Relaxed structures: AgInO2

In AgInO2, one Ag atom in 7 was replaced by Si, Hf or Re. All runs used one cell of 28 atoms, in which the atoms and the lattice relaxed.

Si substituting for Ag in AgInO2 (R-3m), 1 in 7, relaxed in r2SCAN:
28
Lattice="5.021 0.97 6.2699 -1.6328 -4.8091 6.2308 3.2917 -3.8543 -6.2293" pbc="T T T"
O 3.322 -3.748 -4.78
O 1.731 -2.959 -2.238
O 4.858 -2.936 -2.168
O 3.323 -5.656 -2.138
Ag 4.784 -2.95 -0.053
Ag 1.635 -2.74 -0.062
Ag 3.377 -5.578 -0.028
O 5.004 -2.965 2.034
O 3.346 -5.763 2.057
O 1.685 -2.891 2.096
In 1.656 -6.702 2.98
In 3.317 -3.867 3.138
In 6.602 -3.918 3.144
In 5.027 -1.075 3.083
In 1.756 -0.991 3.1
In 4.943 -6.729 3.225
In 0.039 -3.811 3.244
O 1.661 -4.84 4.201
O 4.949 -4.812 4.24
O 3.385 -1.943 4.174
Ag 1.826 -4.797 6.29
Ag 4.884 -4.618 6.319
Ag 3.504 -1.83 6.323
Si 5.049 0.327 6.258
O 1.805 -4.764 8.408
O 4.94 -4.706 8.422
O 3.357 -2.032 8.484
O 3.375 -3.701 11.044

Si substituting for Ag in AgInO2 (R-3m), 1 in 7, relaxed in PBEsol:
28
Lattice="5.0149 0.9626 6.2217 -1.6319 -4.8009 6.1882 3.2933 -3.844 -6.1829" pbc="T T T"
O 3.311 -3.8 -4.721
O 1.733 -2.933 -2.197
O 3.316 -5.641 -2.105
O 4.859 -2.916 -2.133
Ag 1.664 -2.768 -0.054
Ag 3.373 -5.52 -0.026
Ag 4.775 -2.922 -0.044
O 3.347 -5.743 2.031
O 4.997 -2.926 2.019
O 1.684 -2.885 2.074
In 1.659 -6.683 2.957
In 6.611 -3.888 3.094
In 3.322 -3.847 3.119
In 1.739 -0.979 3.071
In 5.019 -1.035 3.094
In 4.944 -6.709 3.199
In 0.04 -3.802 3.226
O 1.668 -4.827 4.182
O 4.963 -4.791 4.213
O 3.369 -1.925 4.162
Ag 1.828 -4.811 6.243
Si 5.057 0.236 6.212
Ag 4.871 -4.597 6.265
Ag 3.479 -1.864 6.273
O 1.79 -4.755 8.328
O 4.941 -4.697 8.339
O 3.356 -2.023 8.4
O 3.372 -3.799 10.925

Si substituting for Ag in AgInO2 (R-3m), 1 in 7, relaxed in r2SCAN+rVV10:
28
Lattice="4.9935 0.9665 6.2568 -1.6196 -4.7775 6.2123 3.2702 -3.8353 -6.2143" pbc="T T T"
O 3.289 -3.75 -4.76
O 1.722 -2.939 -2.223
O 4.825 -2.919 -2.154
O 3.3 -5.625 -2.132
Ag 1.641 -2.764 -0.062
Ag 3.367 -5.546 -0.03
Ag 4.752 -2.916 -0.049
O 3.34 -5.728 2.049
O 4.975 -2.926 2.028
O 1.676 -2.876 2.081
In 1.653 -6.658 2.967
In 6.577 -3.882 3.112
In 3.305 -3.839 3.129
In 1.738 -0.977 3.077
In 4.997 -1.05 3.098
In 4.923 -6.686 3.234
In 0.041 -3.787 3.239
O 1.659 -4.81 4.194
O 4.936 -4.771 4.23
O 3.353 -1.924 4.171
Si 5.015 0.298 6.244
Ag 1.83 -4.742 6.274
Ag 4.881 -4.579 6.301
Ag 3.422 -1.859 6.305
O 1.798 -4.723 8.383
O 4.92 -4.671 8.396
O 3.343 -2.015 8.452
O 3.351 -3.696 11.006

Hf substituting for Ag in AgInO2 (R-3m), 1 in 7, spin-polarized, relaxed in r2SCAN:
{"group": "R-3", "cell": {"a": 8.712, "c": 19.165}, "sites": [["Ag", "18f", 0.0656, 0.8042, 0.6673], ["Hf", "3a", 0, 0, 0], ["In", "3b", 0, 0, 0.5], ["In", "18f", 0.0474, 0.8057, 0.1692], ["O", "6c", 0, 0, 0.1045], ["O", "18f", 0.0472, 0.8112, 0.7782], ["O", "18f", 0.0534, 0.8132, 0.5567]]}

Hf substituting for Ag in AgInO2 (R-3m), 1 in 7, spin-polarized, relaxed in PBEsol:
{"group": "R-3", "cell": {"a": 8.717, "c": 19.021}, "sites": [["Ag", "18f", 0.0671, 0.5976, 0.3337], ["Hf", "3a", 0, 0, 0], ["In", "3b", 0, 0, 0.5], ["In", "18f", 0.0474, 0.8058, 0.1702], ["O", "6c", 0, 0, 0.1049], ["O", "18f", 0.0481, 0.8102, 0.7771], ["O", "18f", 0.055, 0.8137, 0.5573]]}

Hf substituting for Ag in AgInO2 (R-3m), 1 in 7, spin-polarized, relaxed in r2SCAN+rVV10:
{"group": "R-3", "cell": {"a": 8.665, "c": 19.13}, "sites": [["Ag", "18f", 0.0642, 0.8052, 0.6672], ["Hf", "3a", 0, 0, 0], ["In", "3b", 0, 0, 0.5], ["In", "18f", 0.0474, 0.8059, 0.1691], ["O", "6c", 0, 0, 0.1046], ["O", "18f", 0.0472, 0.811, 0.7779], ["O", "18f", 0.0532, 0.8132, 0.557]]}

Re substituting for Ag in AgInO2 (R-3m), 1 in 7, spin-polarized, relaxed in r2SCAN:
{"group": "R-3", "cell": {"a": 8.691, "c": 19.026}, "sites": [["Ag", "18f", 0.0593, 0.2526, 0.6672], ["In", "3b", 0, 0, 0.5], ["In", "18f", 0.0474, 0.2401, 0.1672], ["O", "6c", 0, 0, 0.1058], ["O", "18f", 0.0471, 0.2358, 0.7778], ["O", "18f", 0.0501, 0.239, 0.5567], ["Re", "3a", 0, 0, 0]]}

Re substituting for Ag in AgInO2 (R-3m), 1 in 7, spin-polarized, relaxed in PBEsol:
{"group": "R-3", "cell": {"a": 8.685, "c": 18.907}, "sites": [["Ag", "18f", 0.0667, 0.4681, 0.3336], ["In", "3b", 0, 0, 0.5], ["In", "18f", 0.0474, 0.2399, 0.1682], ["O", "6c", 0, 0, 0.1059], ["O", "18f", 0.0479, 0.2375, 0.777], ["O", "18f", 0.0516, 0.2401, 0.557], ["Re", "3a", 0, 0, 0]]}

Re substituting for Ag in AgInO2 (R-3m), 1 in 7, spin-polarized, relaxed in r2SCAN+rVV10:
{"group": "R-3", "cell": {"a": 8.644, "c": 18.994}, "sites": [["Ag", "18f", 0.0584, 0.8072, 0.6672], ["In", "3b", 0, 0, 0.5], ["In", "18f", 0.0474, 0.8074, 0.1672], ["O", "6c", 0, 0, 0.1059], ["O", "18f", 0.047, 0.8112, 0.7776], ["O", "18f", 0.0499, 0.811, 0.5569], ["Re", "3a", 0, 0, 0]]}
